Relaxed structures: TaTe4

In TaTe4, one Ta atom in 6 was replaced by Sc or Ag. All runs used one cell of 30 atoms, in which the atoms and the lattice relaxed.

TaTe4 (C2/c), relaxed in r2SCAN (our DFT code):
{"group": "C2/c", "cell": {"a": 9.355, "b": 9.37, "c": 6.926, "beta": 90.02}, "sites": [["Ta", "4e", 0, 0, 0.75], ["Te", "8f", 0.0917, 0.2299, 0.5], ["Te", "8f", 0.2295, 0.0916, 0.9999]]}

Sc substituting for Ta in TaTe4 (C2/c), 1 in 6, relaxed in r2SCAN (our DFT code):
{"group": "C2", "cell": {"a": 16.85, "b": 9.378, "c": 11.691, "beta": 93.02}, "sites": [["Sc", "2a", 0, 0.9149, 0], ["Ta", "2b", 0, 0.4157, 0.5], ["Ta", "4c", 0.156, 0.4171, 0.3413], ["Ta", "4c", 0.1817, 0.9178, 0.8178], ["Te", "4c", 0.0007, 0.5097, 0.2642], ["Te", "4c", 0.0157, 0.8218, 0.7585], ["Te", "4c", 0.048, 0.1834, 0.3568], ["Te", "4c", 0.0594, 0.1413, 0.848], ["Te", "4c", 0.1113, 0.6493, 0.4802], ["Te", "4c", 0.1211, 0.6914, 0.9725], ["Te", "4c", 0.159, 0.325, 0.5732], ["Te", "4c", 0.1643, 0.0112, 0.0602], ["Te", "4c", 0.1671, 0.3237, 0.1005], ["Te", "4c", 0.1806, 0.0085, 0.589], ["Te", "4c", 0.2122, 0.6487, 0.1927], ["Te", "4c", 0.227, 0.6858, 0.6835]]}

Sc substituting for Ta in TaTe4 (C2/c), 1 in 6, relaxed in HSE06 (VASP):
{"group": "C2", "cell": {"a": 16.709, "b": 9.277, "c": 11.558, "beta": 92.92}, "sites": [["Sc", "2a", 0, 0.9146, 0], ["Ta", "2b", 0, 0.4158, 0.5], ["Ta", "4c", 0.1563, 0.4174, 0.3405], ["Ta", "4c", 0.1815, 0.9175, 0.8183], ["Te", "4c", 0.0003, 0.5104, 0.2633], ["Te", "4c", 0.0156, 0.8217, 0.7564], ["Te", "4c", 0.0482, 0.1816, 0.3569], ["Te", "4c", 0.0589, 0.1436, 0.8464], ["Te", "4c", 0.1113, 0.6508, 0.4807], ["Te", "4c", 0.1221, 0.6888, 0.9735], ["Te", "4c", 0.1594, 0.3248, 0.5738], ["Te", "4c", 0.1648, 0.0109, 0.0614], ["Te", "4c", 0.1671, 0.3233, 0.0993], ["Te", "4c", 0.1805, 0.0087, 0.588], ["Te", "4c", 0.2128, 0.6507, 0.1925], ["Te", "4c", 0.2268, 0.6845, 0.6829]]}

Sc substituting for Ta in TaTe4 (C2/c), 1 in 6, relaxed in HISS+SOC (our DFT code):
{"group": "C2", "cell": {"a": 16.639, "b": 9.271, "c": 11.57, "beta": 92.83}, "sites": [["Sc", "2a", 0, 0.9154, 0], ["Ta", "2b", 0, 0.415, 0.5], ["Ta", "4c", 0.157, 0.4171, 0.3401], ["Ta", "4c", 0.1813, 0.9179, 0.8183], ["Te", "4c", 0.0004, 0.5109, 0.2636], ["Te", "4c", 0.015, 0.8203, 0.7565], ["Te", "4c", 0.0483, 0.1813, 0.3561], ["Te", "4c", 0.0581, 0.1443, 0.8452], ["Te", "4c", 0.1118, 0.6498, 0.4814], ["Te", "4c", 0.1222, 0.6894, 0.9744], ["Te", "4c", 0.1598, 0.3232, 0.5733], ["Te", "4c", 0.1649, 0.0131, 0.0614], ["Te", "4c", 0.167, 0.3233, 0.0991], ["Te", "4c", 0.1796, 0.0089, 0.5881], ["Te", "4c", 0.2126, 0.6507, 0.1918], ["Te", "4c", 0.2258, 0.6846, 0.6825]]}

Ag substituting for Ta in TaTe4 (C2/c), 1 in 6, relaxed in r2SCAN (our DFT code):
{"group": "C2", "cell": {"a": 16.27, "b": 9.49, "c": 12.85, "beta": 95.46}, "sites": [["Ag", "2b", 0, 0.1538, 0.5], ["Ta", "2a", 0, 0.5895, 0], ["Ta", "4c", 0.1505, 0.5902, 0.8483], ["Ta", "4c", 0.1867, 0.0925, 0.2828], ["Te", "4c", 0.014, 0.6749, 0.2224], ["Te", "4c", 0.0261, 0.9788, 0.2624], ["Te", "4c", 0.0414, 0.3561, 0.8701], ["Te", "4c", 0.0583, 0.2971, 0.3247], ["Te", "4c", 0.1142, 0.815, 0.9844], ["Te", "4c", 0.1289, 0.8455, 0.5108], ["Te", "4c", 0.1609, 0.4758, 0.6417], ["Te", "4c", 0.1673, 0.5058, 0.0616], ["Te", "4c", 0.1742, 0.1285, 0.5054], ["Te", "4c", 0.1783, 0.19, 0.0801], ["Te", "4c", 0.2059, 0.8274, 0.718], ["Te", "4c", 0.2377, 0.8508, 0.1845]]}

Ag substituting for Ta in TaTe4 (C2/c), 1 in 6, relaxed in HSE06 (VASP):
{"group": "C2", "cell": {"a": 16.145, "b": 9.409, "c": 12.804, "beta": 95.43}, "sites": [["Ag", "2b", 0, 0.1573, 0.5], ["Ta", "2a", 0, 0.5896, 0], ["Ta", "4c", 0.1502, 0.5904, 0.8495], ["Ta", "4c", 0.1865, 0.0923, 0.2807], ["Te", "4c", 0.0148, 0.6749, 0.2212], ["Te", "4c", 0.0256, 0.9769, 0.2611], ["Te", "4c", 0.0415, 0.355, 0.8714], ["Te", "4c", 0.058, 0.2977, 0.3206], ["Te", "4c", 0.1141, 0.8168, 0.9841], ["Te", "4c", 0.1304, 0.845, 0.5116], ["Te", "4c", 0.1612, 0.4744, 0.6443], ["Te", "4c", 0.1677, 0.5047, 0.0625], ["Te", "4c", 0.1746, 0.1286, 0.5027], ["Te", "4c", 0.1786, 0.1911, 0.0784], ["Te", "4c", 0.2056, 0.8282, 0.7184], ["Te", "4c", 0.2375, 0.8506, 0.1817]]}

Ag substituting for Ta in TaTe4 (C2/c), 1 in 6, relaxed in HISS+SOC (our DFT code):
{"group": "C2", "cell": {"a": 16.146, "b": 9.359, "c": 12.918, "beta": 94.77}, "sites": [["Ag", "2b", 0, 0.1784, 0.5], ["Ta", "2a", 0, 0.5902, 0], ["Ta", "4c", 0.151, 0.5902, 0.851], ["Ta", "4c", 0.1837, 0.0924, 0.2777], ["Te", "4c", 0.0129, 0.6765, 0.2192], ["Te", "4c", 0.0235, 0.9781, 0.2579], ["Te", "4c", 0.0424, 0.3538, 0.8725], ["Te", "4c", 0.0564, 0.303, 0.314], ["Te", "4c", 0.1137, 0.8182, 0.983], ["Te", "4c", 0.1299, 0.8377, 0.5185], ["Te", "4c", 0.1657, 0.4715, 0.6491], ["Te", "4c", 0.1669, 0.5029, 0.0618], ["Te", "4c", 0.1692, 0.1215, 0.4988], ["Te", "4c", 0.1783, 0.1916, 0.0774], ["Te", "4c", 0.2068, 0.8276, 0.7191], ["Te", "4c", 0.2346, 0.8506, 0.1783]]}
